Relaxed structures: Mg2Pd5Ag3Au2

Hydrostatic pressure was applied to Mg2Pd5Ag3Au2. The atoms and the lattice relaxed at each pressure.

Mg2Pd5Ag3Au2 (Cm), relaxed in TM (VASP):
{"group": "Cm", "cell": {"a": 11.907, "b": 4.027, "c": 8.838, "beta": 116.51}, "sites": [["Ag", "2a", 0.0867, 0.5, 0.2515], ["Ag", "2a", 0.3349, 0, 0.9998], ["Ag", "2a", 0.4128, 0, 0.7482], ["Au", "2a", 0.1663, 0.5, 0.9992], ["Au", "2a", 0.4998, 0, 0.4994], ["Mg", "2a", 0.0843, 0, 0.7456], ["Mg", "2a", 0.4151, 0.5, 0.2554], ["Pd", "2a", 0.0005, 0, 0.0005], ["Pd", "2a", 0.1656, 0, 0.4978], ["Pd", "2a", 0.2472, 0.5, 0.7479], ["Pd", "2a", 0.2529, 0, 0.252], ["Pd", "2a", 0.334, 0.5, 0.5026]]}

Mg2Pd5Ag3Au2 (Cm), relaxed in WC (SIESTA):
{"group": "Cm", "cell": {"a": 11.934, "b": 4.029, "c": 8.847, "beta": 116.54}, "sites": [["Ag", "2a", 0.0868, 0.5, 0.2516], ["Ag", "2a", 0.3352, 0, 0.9997], ["Ag", "2a", 0.4126, 0, 0.7481], ["Au", "2a", 0.1661, 0.5, 0.9987], ["Au", "2a", 0.4999, 0, 0.4995], ["Mg", "2a", 0.0844, 0, 0.7455], ["Mg", "2a", 0.4149, 0.5, 0.2554], ["Pd", "2a", 0.0003, 0, 0.0007], ["Pd", "2a", 0.1665, 0, 0.4979], ["Pd", "2a", 0.2478, 0.5, 0.7477], ["Pd", "2a", 0.2525, 0, 0.2524], ["Pd", "2a", 0.3332, 0.5, 0.5026]]}

Mg2Pd5Ag3Au2 (Cm), at 2.5 GPa, relaxed in r2SCAN (VASP):
{"group": "Cm", "cell": {"a": 11.934, "b": 4.028, "c": 8.838, "beta": 116.58}, "sites": [["Ag", "2a", 0.0867, 0.5, 0.2513], ["Ag", "2a", 0.3353, 0, 0.0002], ["Ag", "2a", 0.4126, 0, 0.7482], ["Au", "2a", 0.1663, 0.5, 0.9985], ["Au", "2a", 0.4997, 0, 0.4992], ["Mg", "2a", 0.0845, 0, 0.7448], ["Mg", "2a", 0.4145, 0.5, 0.2565], ["Pd", "2a", 0.0005, 0, 0.0007], ["Pd", "2a", 0.1649, 0, 0.4971], ["Pd", "2a", 0.2464, 0.5, 0.748], ["Pd", "2a", 0.2537, 0, 0.252], ["Pd", "2a", 0.3347, 0.5, 0.5034]]}

Mg2Pd5Ag3Au2 (Cm), at 2.5 GPa, relaxed in PBEsol (GPAW):
{"group": "Cm", "cell": {"a": 11.852, "b": 3.998, "c": 8.776, "beta": 116.57}, "sites": [["Ag", "2a", 0.0866, 0.5, 0.2515], ["Ag", "2a", 0.3352, 0, 0], ["Ag", "2a", 0.4126, 0, 0.7482], ["Au", "2a", 0.1663, 0.5, 0.9989], ["Au", "2a", 0.4998, 0, 0.4995], ["Mg", "2a", 0.0843, 0, 0.7458], ["Mg", "2a", 0.4152, 0.5, 0.2549], ["Pd", "2a", 0.0001, 0, 0.0006], ["Pd", "2a", 0.1663, 0, 0.4978], ["Pd", "2a", 0.2478, 0.5, 0.7479], ["Pd", "2a", 0.2525, 0, 0.2522], ["Pd", "2a", 0.3333, 0.5, 0.5025]]}

Mg2Pd5Ag3Au2 (Cm), at 2.5 GPa, relaxed in TM (VASP):
{"group": "Cm", "cell": {"a": 11.848, "b": 4.003, "c": 8.789, "beta": 116.54}, "sites": [["Ag", "2a", 0.0864, 0.5, 0.2514], ["Ag", "2a", 0.3348, 0, 0.9999], ["Ag", "2a", 0.413, 0, 0.7483], ["Au", "2a", 0.1664, 0.5, 0.9992], ["Au", "2a", 0.4998, 0, 0.4995], ["Mg", "2a", 0.0842, 0, 0.7458], ["Mg", "2a", 0.4152, 0.5, 0.255], ["Pd", "2a", 0.0004, 0, 0.0005], ["Pd", "2a", 0.1655, 0, 0.4978], ["Pd", "2a", 0.2473, 0.5, 0.748], ["Pd", "2a", 0.2528, 0, 0.252], ["Pd", "2a", 0.3341, 0.5, 0.5025]]}

Mg2Pd5Ag3Au2 (Cm), at 2.5 GPa, relaxed in WC (SIESTA):
{"group": "Cm", "cell": {"a": 11.865, "b": 4.008, "c": 8.795, "beta": 116.56}, "sites": [["Ag", "2a", 0.0865, 0.5, 0.2514], ["Ag", "2a", 0.335, 0, 0.9997], ["Ag", "2a", 0.4129, 0, 0.7483], ["Au", "2a", 0.1663, 0.5, 0.9989], ["Au", "2a", 0.4999, 0, 0.4996], ["Mg", "2a", 0.0843, 0, 0.7458], ["Mg", "2a", 0.415, 0.5, 0.2551], ["Pd", "2a", 0.0001, 0, 0.0006], ["Pd", "2a", 0.1663, 0, 0.4979], ["Pd", "2a", 0.2478, 0.5, 0.7478], ["Pd", "2a", 0.2526, 0, 0.2523], ["Pd", "2a", 0.3334, 0.5, 0.5026]]}

Mg2Pd5Ag3Au2 (Cm), at 5 GPa, relaxed in r2SCAN (VASP):
{"group": "Cm", "cell": {"a": 11.873, "b": 4.005, "c": 8.79, "beta": 116.59}, "sites": [["Ag", "2a", 0.0864, 0.5, 0.2513], ["Ag", "2a", 0.3352, 0, 0.0003], ["Ag", "2a", 0.4129, 0, 0.7483], ["Au", "2a", 0.1663, 0.5, 0.9985], ["Au", "2a", 0.4998, 0, 0.4993], ["Mg", "2a", 0.0845, 0, 0.7451], ["Mg", "2a", 0.4147, 0.5, 0.2561], ["Pd", "2a", 0.0004, 0, 0.0007], ["Pd", "2a", 0.1649, 0, 0.4972], ["Pd", "2a", 0.2466, 0.5, 0.748], ["Pd", "2a", 0.2537, 0, 0.2519], ["Pd", "2a", 0.3347, 0.5, 0.5033]]}

Mg2Pd5Ag3Au2 (Cm), at 5 GPa, relaxed in PBEsol (GPAW):
{"group": "Cm", "cell": {"a": 11.795, "b": 3.977, "c": 8.731, "beta": 116.59}, "sites": [["Ag", "2a", 0.0863, 0.5, 0.2514], ["Ag", "2a", 0.3351, 0, 0.0001], ["Ag", "2a", 0.4128, 0, 0.7483], ["Au", "2a", 0.1663, 0.5, 0.9988], ["Au", "2a", 0.4998, 0, 0.4996], ["Mg", "2a", 0.0842, 0, 0.7461], ["Mg", "2a", 0.4153, 0.5, 0.2547], ["Pd", "2a", 0.1663, 0, 0.4979], ["Pd", "2a", 0.2479, 0.5, 0.748], ["Pd", "2a", 0.2525, 0, 0.2521], ["Pd", "2a", 0.3334, 0.5, 0.5023], ["Pd", "2a", 0.5, 0.5, 0.0006]]}

Mg2Pd5Ag3Au2 (Cm), at 5 GPa, relaxed in TM (VASP):
{"group": "Cm", "cell": {"a": 11.791, "b": 3.982, "c": 8.744, "beta": 116.56}, "sites": [["Ag", "2a", 0.0861, 0.5, 0.2513], ["Ag", "2a", 0.3348, 0, 0], ["Ag", "2a", 0.4133, 0, 0.7484], ["Au", "2a", 0.1664, 0.5, 0.9991], ["Au", "2a", 0.4998, 0, 0.4995], ["Mg", "2a", 0.0842, 0, 0.7461], ["Mg", "2a", 0.4153, 0.5, 0.2548], ["Pd", "2a", 0.0003, 0, 0.0005], ["Pd", "2a", 0.1655, 0, 0.4979], ["Pd", "2a", 0.2473, 0.5, 0.748], ["Pd", "2a", 0.2528, 0, 0.252], ["Pd", "2a", 0.3341, 0.5, 0.5024]]}

Mg2Pd5Ag3Au2 (Cm), at 5 GPa, relaxed in WC (SIESTA):
{"group": "Cm", "cell": {"a": 11.811, "b": 3.989, "c": 8.747, "beta": 116.59}, "sites": [["Ag", "2a", 0.0863, 0.5, 0.2515], ["Ag", "2a", 0.335, 0, 0], ["Ag", "2a", 0.413, 0, 0.7483], ["Au", "2a", 0.1663, 0.5, 0.9988], ["Au", "2a", 0.4999, 0, 0.4996], ["Mg", "2a", 0.0842, 0, 0.746], ["Mg", "2a", 0.4152, 0.5, 0.2549], ["Pd", "2a", 0.0001, 0, 0.0006], ["Pd", "2a", 0.1662, 0, 0.4979], ["Pd", "2a", 0.2477, 0.5, 0.7478], ["Pd", "2a", 0.2526, 0, 0.2523], ["Pd", "2a", 0.3335, 0.5, 0.5025]]}

Mg2Pd5Ag3Au2 (Cm), at 7.5 GPa, relaxed in r2SCAN (VASP):
{"group": "Cm", "cell": {"a": 11.817, "b": 3.985, "c": 8.746, "beta": 116.61}, "sites": [["Ag", "2a", 0.0861, 0.5, 0.2512], ["Ag", "2a", 0.3351, 0, 0.0004], ["Ag", "2a", 0.4131, 0, 0.7484], ["Au", "2a", 0.1664, 0.5, 0.9985], ["Au", "2a", 0.4998, 0, 0.4994], ["Mg", "2a", 0.0844, 0, 0.7453], ["Mg", "2a", 0.4148, 0.5, 0.2557], ["Pd", "2a", 0.0003, 0, 0.0008], ["Pd", "2a", 0.1649, 0, 0.4973], ["Pd", "2a", 0.2467, 0.5, 0.7481], ["Pd", "2a", 0.2536, 0, 0.2519], ["Pd", "2a", 0.3347, 0.5, 0.5031]]}

Mg2Pd5Ag3Au2 (Cm), at 7.5 GPa, relaxed in PBEsol (GPAW):
{"group": "Cm", "cell": {"a": 11.744, "b": 3.958, "c": 8.69, "beta": 116.61}, "sites": [["Ag", "2a", 0.0861, 0.5, 0.2513], ["Ag", "2a", 0.3351, 0, 0.0002], ["Ag", "2a", 0.413, 0, 0.7484], ["Au", "2a", 0.1664, 0.5, 0.9988], ["Au", "2a", 0.4999, 0, 0.4997], ["Mg", "2a", 0.0842, 0, 0.7462], ["Mg", "2a", 0.4154, 0.5, 0.2544], ["Pd", "2a", 0.1662, 0, 0.4979], ["Pd", "2a", 0.248, 0.5, 0.748], ["Pd", "2a", 0.2525, 0, 0.2521], ["Pd", "2a", 0.3334, 0.5, 0.5022], ["Pd", "2a", 0.4999, 0.5, 0.0006]]}

Mg2Pd5Ag3Au2 (Cm), at 7.5 GPa, relaxed in TM (VASP):
{"group": "Cm", "cell": {"a": 11.737, "b": 3.963, "c": 8.703, "beta": 116.57}, "sites": [["Ag", "2a", 0.0858, 0.5, 0.2513], ["Ag", "2a", 0.3347, 0, 0.0001], ["Ag", "2a", 0.4135, 0, 0.7485], ["Au", "2a", 0.1665, 0.5, 0.9991], ["Au", "2a", 0.4998, 0, 0.4996], ["Mg", "2a", 0.0841, 0, 0.7462], ["Mg", "2a", 0.4154, 0.5, 0.2545], ["Pd", "2a", 0.0002, 0, 0.0005], ["Pd", "2a", 0.1655, 0, 0.4979], ["Pd", "2a", 0.2474, 0.5, 0.7481], ["Pd", "2a", 0.2528, 0, 0.2519], ["Pd", "2a", 0.3342, 0.5, 0.5023]]}

Mg2Pd5Ag3Au2 (Cm), at 7.5 GPa, relaxed in WC (SIESTA):
{"group": "Cm", "cell": {"a": 11.761, "b": 3.966, "c": 8.709, "beta": 116.59}, "sites": [["Ag", "2a", 0.086, 0.5, 0.2514], ["Ag", "2a", 0.335, 0, 0.0002], ["Ag", "2a", 0.4132, 0, 0.7483], ["Au", "2a", 0.1663, 0.5, 0.9986], ["Au", "2a", 0.4999, 0, 0.4996], ["Mg", "2a", 0.0843, 0, 0.7462], ["Mg", "2a", 0.4152, 0.5, 0.2546], ["Pd", "2a", 0.1662, 0, 0.498], ["Pd", "2a", 0.2478, 0.5, 0.7478], ["Pd", "2a", 0.2526, 0, 0.2523], ["Pd", "2a", 0.3335, 0.5, 0.5024], ["Pd", "2a", 0.4999, 0.5, 0.0006]]}
